Relaxed structures: Co3Pt2Ni3

In Co3Pt2Ni3, every Ni atom was replaced by Al or Fe. Each began in the structure of Co3Pt2Ni3, and the atoms and the lattice relaxed within its symmetry.

Co3Pt2Ni3 (R-3m), spin-polarized, unstable to distortion according to a learned potential, relaxed in PBEsol:
{"group": "R-3m", "cell": {"a": 4.061, "c": 19.978}, "sites": [["Co", "3b", 0, 0, 0.5], ["Co", "6c", 0, 0, 0.1261], ["Ni", "3a", 0, 0, 0], ["Ni", "6c", 0, 0, 0.3754], ["Pt", "6c", 0, 0, 0.2514]]}

Co3Pt2Al3 (R-3m), spin-polarized, unstable to distortion according to a learned potential, relaxed in PBEsol:
{"group": "R-3m", "cell": {"a": 4.208, "c": 20.335}, "sites": [["Al", "3a", 0, 0, 0], ["Al", "6c", 0, 0, 0.386], ["Co", "3b", 0, 0, 0.5], ["Co", "6c", 0, 0, 0.1309], ["Pt", "6c", 0, 0, 0.2593]]}

Co3Pt2Al3 (R-3m), spin-polarized, unstable to distortion according to a learned potential, relaxed in HSE06:
{"group": "R-3m", "cell": {"a": 4.305, "c": 20.819}, "sites": [["Al", "3a", 0, 0, 0], ["Al", "6c", 0, 0, 0.3833], ["Co", "3b", 0, 0, 0.5], ["Co", "6c", 0, 0, 0.1264], ["Pt", "6c", 0, 0, 0.2595]]}

Co3Pt2Fe3 (R-3m), spin-polarized, unstable to distortion according to a learned potential, relaxed in PBEsol:
{"group": "R-3m", "cell": {"a": 4.11, "c": 20.112}, "sites": [["Co", "3b", 0, 0, 0.5], ["Co", "6c", 0, 0, 0.1295], ["Fe", "3a", 0, 0, 0], ["Fe", "6c", 0, 0, 0.3792], ["Pt", "6c", 0, 0, 0.2543]]}

Co3Pt2Fe3 (R-3m), spin-polarized, unstable to distortion according to a learned potential, relaxed in HSE06:
{"group": "R-3m", "cell": {"a": 4.195, "c": 20.924}, "sites": [["Co", "3b", 0, 0, 0.5], ["Co", "6c", 0, 0, 0.1276], ["Fe", "3a", 0, 0, 0], ["Fe", "6c", 0, 0, 0.3762], ["Pt", "6c", 0, 0, 0.252]]}

Co3Pt2Al3 (R-3m), held on the lattice of Co3Pt2Ni3, spin-polarized, relaxed in r2SCAN:
{"group": "R-3m", "cell": {"a": 4.126, "c": 19.996}, "sites": [["Al", "3a", 0, 0, 0], ["Al", "6c", 0, 0, 0.3844], ["Co", "3b", 0, 0, 0.5], ["Co", "6c", 0, 0, 0.1299], ["Pt", "6c", 0, 0, 0.2589]]}

Co3Pt2Al3 (R-3m), held on the lattice of Co3Pt2Ni3, spin-polarized, relaxed in PBEsol:
{"group": "R-3m", "cell": {"a": 4.061, "c": 19.978}, "sites": [["Al", "3a", 0, 0, 0], ["Al", "6c", 0, 0, 0.3858], ["Co", "3b", 0, 0, 0.5], ["Co", "6c", 0, 0, 0.1312], ["Pt", "6c", 0, 0, 0.2585]]}

Co3Pt2Al3 (R-3m), held on the lattice of Co3Pt2Ni3, spin-polarized, relaxed in HSE06:
{"group": "R-3m", "cell": {"a": 4.168, "c": 20.671}, "sites": [["Al", "3a", 0, 0, 0], ["Al", "6c", 0, 0, 0.3834], ["Co", "3b", 0, 0, 0.5], ["Co", "6c", 0, 0, 0.1279], ["Pt", "6c", 0, 0, 0.2588]]}
